Relaxed structures: In2PSb

One point defect at a time was put into In2PSb: P vacancy; Sb interstitial. The perfect cell has 28 atoms. Its lattice was held, and the atoms relaxed.

A neutral P vacancy in In2PSb (R3m), 28-atom cell, relaxed in r2SCAN:
{"group": "R3", "cell": {"a": 11.648, "c": 21.678}, "sites": [["In", "3a", 0, 0, 0.063], ["In", "3a", 0, 0, 0.4901], ["In", "9b", 0.0506, 0.2446, 0.1518], ["In", "9b", 0.0544, 0.2429, 0.67], ["In", "9b", 0.1379, 0.7127, 0.0043], ["In", "9b", 0.1452, 0.7097, 0.496], ["P", "9b", 0.043, 0.2338, 0.7888], ["P", "9b", 0.1383, 0.7064, 0.1234], ["Sb", "3a", 0, 0, 0.6205], ["Sb", "9b", 0.0472, 0.237, 0.2847], ["Sb", "9b", 0.1657, 0.7066, 0.6313]]}

A neutral P vacancy in In2PSb (R3m), 28-atom cell, relaxed in PBEsol:
{"group": "R3", "cell": {"a": 11.581, "c": 21.573}, "sites": [["In", "3a", 0, 0, 0.0782], ["In", "3a", 0, 0, 0.4891], ["In", "9b", 0.0507, 0.2435, 0.151], ["In", "9b", 0.06, 0.2473, 0.6696], ["In", "9b", 0.1373, 0.7159, 0.0041], ["In", "9b", 0.145, 0.7087, 0.4946], ["P", "9b", 0.0424, 0.2343, 0.7883], ["P", "9b", 0.138, 0.7061, 0.1233], ["Sb", "3a", 0, 0, 0.6202], ["Sb", "9b", 0.0499, 0.2392, 0.2843], ["Sb", "9b", 0.1764, 0.7023, 0.6304]]}

A neutral Sb interstitial in In2PSb (R3m), 28-atom cell, relaxed in r2SCAN:
29
Lattice="-4.4026 -5.0837 -7.2261 6.604 -1.2709 -7.2261 2.2013 -6.3547 7.2261" pbc="T T T"
P 2.382 -9.024 -9.864
Sb 0.631 -5.366 -9.81
In 4.476 -5.038 -7.444
In 2.227 -8.857 -7.329
In -0.009 -5 -7.127
Sb 4.442 -10.135 -6.284
Sb -2.22 -6.38 -6.278
Sb 2.278 -6.309 -6.287
Sb 4.361 -2.574 -6.228
In 4.863 -10.024 -3.529
In 2.205 -6.429 -3.488
In -2.209 -6.245 -3.466
In 0.298 -2.413 -3.465
In 6.52 -6.377 -3.415
In 4.556 -2.957 -3.441
In -0.571 -9.893 -3.268
P 4.387 -7.616 -2.713
P -0.056 -7.486 -2.674
P 2.281 -3.935 -2.688
P -1.899 -3.749 -2.746
In 4.435 -7.583 -0.18
In -0.012 -7.543 -0.128
In 2.226 -3.848 -0.147
In 8.746 -7.627 -0.018
Sb 2.218 -8.761 0.965
Sb 4.462 -5.065 1.008
Sb 0.009 -5.032 0.995
P 5.27 -6.645 3.129
P 1.943 -6.373 4.674

A neutral Sb interstitial in In2PSb (R3m), 28-atom cell, relaxed in PBEsol:
29
Lattice="-4.3772 -5.0544 -7.1911 6.5659 -1.2636 -7.1911 2.1886 -6.318 7.1911" pbc="T T T"
P 2.406 -8.98 -9.803
Sb 0.596 -5.324 -9.8
In 4.438 -4.953 -7.423
In 2.235 -8.788 -7.285
In 6.477 -1.295 -7.177
In -0.061 -4.943 -7.126
Sb 4.429 -10.088 -6.264
Sb 2.239 -6.231 -6.299
Sb -2.217 -6.361 -6.235
Sb 4.28 -2.529 -6.137
In 4.861 -9.983 -3.53
In 2.191 -6.39 -3.507
In 6.489 -6.348 -3.39
In -2.18 -6.193 -3.438
In 4.555 -2.971 -3.369
In 0.374 -2.37 -3.45
In -0.556 -9.859 -3.205
P 4.356 -7.587 -2.745
P -0.042 -7.447 -2.674
P -1.845 -3.709 -2.743
P 2.29 -3.936 -2.638
In 4.391 -7.528 -0.233
In -0.014 -7.48 -0.141
In 2.21 -3.863 -0.105
Sb 2.202 -8.685 0.964
Sb -0.032 -4.99 1.003
Sb 4.472 -5.05 1.028
P 5.186 -6.674 3.051
P 1.929 -6.349 4.681
